Relaxed structures: BaNiO3

The amount of Be in BaNiO3 was varied, by putting it in place of one O atom in cells of 40, 20 and 10 atoms. In each cell the atoms and the lattice relaxed.

Be substituting for O in BaNiO3 (P63mc), 4.17% Be, spin-polarized, relaxed in PBEsol:
40
Lattice="-5.5611 -0.0165 -4.8637 5.5814 -0.0036 -4.887 -0.0211 -9.7564 4.855" pbc="T T T"
O -1.276 -0.653 -7.291
O 1.2 -0.628 -7.289
Ba 0.009 -3.098 -7.151
Ba -0.049 -6.509 -5.412
O -1.606 -4.22 -5.1
O 1.495 -4.102 -5.039
Ba -2.834 -1.614 -4.716
Ba 2.77 -1.606 -4.663
O -0.028 -1.537 -4.72
Ni -2.847 -4.882 -3.854
Ni 2.75 -4.864 -3.904
Ni -0.06 -9.715 -3.664
Ni -0.033 -0.035 -3.617
O 1.38 -5.506 -2.687
O -2.748 -3.486 -2.671
O 2.799 -3.454 -2.67
O -4.013 -5.606 -2.622
O 3.936 -5.639 -2.632
Be 0.415 -6.548 -2.525
O -0.224 -7.792 -2.396
O -1.281 -0.723 -2.399
O 1.225 -0.713 -2.392
Ba -0.022 -3.086 -2.305
Ba 2.777 -8.315 -2.221
Ba -2.832 -8.243 -2.247
Ni -2.817 -4.856 -1.447
Ni 2.724 -4.857 -1.425
Ni -0.066 -9.761 -1.184
Ni -0.035 -0.011 -1.186
O 1.467 -4.109 -0.303
O -2.844 -6.291 -0.247
O 2.687 -6.298 -0.222
O -1.588 -4.207 -0.205
O 4.271 -9.025 -0.054
O -0.038 -1.489 -0.06
O -1.307 -9.079 0.049
O 1.181 -9.063 0.032
O -4.396 -9.021 -0.002
Ba -0.09 -6.581 0.383
O -0.063 -8.314 2.436
